Relaxed structures: LiRuPb2O6

In LiRuPb2O6, every Ru atom was replaced by Ti or Fe. Each began in the structure of LiRuPb2O6, and the atoms and the lattice relaxed within its symmetry.

LiRuPb2O6 (I4/m), unstable to distortion according to a learned potential, relaxed in PBEsol (VASP):
{"group": "I4/m", "cell": {"a": 5.404, "c": 8.114}, "sites": [["Li", "2a", 0, 0, 0], ["O", "4e", 0, 0, 0.2643], ["O", "8h", 0.1722, 0.6979, 0.5], ["Pb", "4d", 0, 0.5, 0.25], ["Ru", "2b", 0, 0, 0.5]]}

LiTiPb2O6 (I4/m), unstable to distortion according to a learned potential, relaxed in PBEsol (VASP):
{"group": "I4/m", "cell": {"a": 5.611, "c": 7.435}, "sites": [["Li", "2a", 0, 0, 0], ["O", "4e", 0, 0, 0.2508], ["O", "8h", 0.155, 0.6788, 0.5], ["Pb", "4d", 0, 0.5, 0.25], ["Ti", "2b", 0, 0, 0.5]]}

LiFePb2O6 (I4/m), spin-polarized, unstable to distortion according to a learned potential, relaxed in PBEsol (VASP):
{"group": "I4/m", "cell": {"a": 5.337, "c": 7.61}, "sites": [["Fe", "2b", 0, 0, 0.5], ["Li", "2a", 0, 0, 0], ["O", "4e", 0, 0, 0.2606], ["O", "8h", 0.1649, 0.6987, 0.5], ["Pb", "4d", 0, 0.5, 0.25]]}
